Computed properties of Y2Au2Al (Cmmm)

Y2Au2Al was built from Y2Cu2Ga (Cmmm) by replacing Cu by Au, then replacing Ga by Al.

We optimised the atoms and lattice with plane-wave r2SCAN, keeping the symmetry. For comparison we relaxed it with the hybrid HSE06, PBEsol and the machine-learned potential PET-MAD-S 1.6.

Computing times, on virtual CPUs of a shared AMD EPYC server
Method | k-points | One run
r2SCAN | 9×9×11 | 63 s on 1 CPU
PBEsol | 9×9×11 | 48 s on 1 CPU
HSE06 | 7×7×9 | 33 s on 6 CPUs
PET-MAD-S 1.6 | n/a | under 1 s on 1 CPU
One run is the wall time to compute the 5-atom cell from scratch, at fixed geometry with those k-points, plus any analysis of its bands, orbitals and charges, which differs between methods.

HSE06 tends to make a metal's bands too wide and its moments too large, so a GGA is often nearer to measurement. The density of states is a broadened average over interpolated bands, and can be 20% or more from the value at the Fermi level itself.

Property | r2SCAN | HSE06 | PBEsol | PET-MAD-S 1.6
Formation energy (eV/atom) | −0.814 | −0.782 | −0.758 | −0.802
Volume per atom (Å³) | 22.47 | 22.53 | 21.87 | 22.50
Bulk modulus (GPa) | n/a | 80 | 83 | 78
Density of states at E_F (states/eV per atom) | 0.54 | 0.47 | 0.63 | n/a
Shear modulus (GPa) | n/a | n/a | 33 | 37
Debye temperature from elasticity (K) | n/a | n/a | 228 | 241
Highest phonon at Γ (cm⁻¹) | 286 | 278 | 292 | 291

It has no band gap in r2SCAN, and the states at the Fermi level are mainly Y d. It has none in HSE06 either.

At 0 K, r2SCAN finds no imaginary vibration at the zone centre, though PET-MAD-S 1.6 finds it unstable, with imaginary vibration in a supercell of 80 atoms (down to 89i cm⁻¹).

{"space_group": "Cmmm (No. 65)", "abc_angstrom": [4.53, 13.973, 3.551], "angles": [90, 90, 90], "sites": [["Au", "4j", 0, 0.311, 0.5], ["Al", "2c", 0, 0.5, 0.5], ["Y", "4i", 0, 0.1258, 0]]}